Computed properties of PdAg4Zn5 (P4/mmm)

The starting structure is a calculated one from the Alexandria database (agm003643303).

How was it computed?
Structure relaxed by r2SCAN in our DFT code. Relaxed separately: PBEsol (our DFT code) and the machine-learned potential MACE-MPA-0.

Computing times, on virtual CPUs of a shared AMD EPYC server
Method | k-points | One run
r2SCAN (our DFT code) | 11×11×2 | 58 s on 1 CPU
r2SCAN (VASP) | 11×11×2 | not given
PBEsol (our DFT code) | 11×11×2 | 40 s on 1 CPU
mBEEF (VASP) | 11×11×2 | not given
r2SCAN+SOC (our DFT code) | 11×11×2 | 81 s on 2 CPUs
HSE06 (our DFT code) | 10×10×2 | 69 s on 6 CPUs
MACE-MPA-0 | n/a | under 1 s on 1 CPU
One run is the wall time to compute the 10-atom cell from scratch, at fixed geometry with those k-points, plus any analysis of its bands, orbitals and charges, which differs between methods.

The density of states is a broadened average over interpolated bands, and can be 20% or more from the value at the Fermi level itself.

Where are the atoms?
The crystal is tetragonal (P4/mmm). Its primitive cell in POSCAR format:
PdAg4Zn5
1.0
3.1227 0 0
0 3.1227 0
0 0 15.573
Zn Pd Ag
5 1 4
Direct
0.5 0.5 0.5
0.5 0.5 0.0915
0.5 0.5 0.9085
0.5 0.5 0.2964
0.5 0.5 0.7036
0 0 0
0 0 0.1949
0 0 0.8051
0 0 0.3982
0 0 0.6018

What does the calculation predict?
Formation energy (eV/atom): r2SCAN gives −0.138, PBEsol gives −0.161, MACE-MPA-0 gives −0.148
Volume per atom (Å³): r2SCAN gives 15.19, PBEsol gives 14.87, MACE-MPA-0 gives 15.78
Bulk modulus (GPa): MACE-MPA-0 gives 89
Density of states at E_F (states/eV per atom): r2SCAN gives 0.29, PBEsol gives 0.30
Highest phonon at Γ (cm⁻¹): PBEsol gives 180, MACE-MPA-0 gives 149

It has no band gap in r2SCAN. It has none in HSE06 either.

What is known of its stability?
At 0 K, MACE-MPA-0 finds a vibration that is very soft or unstable.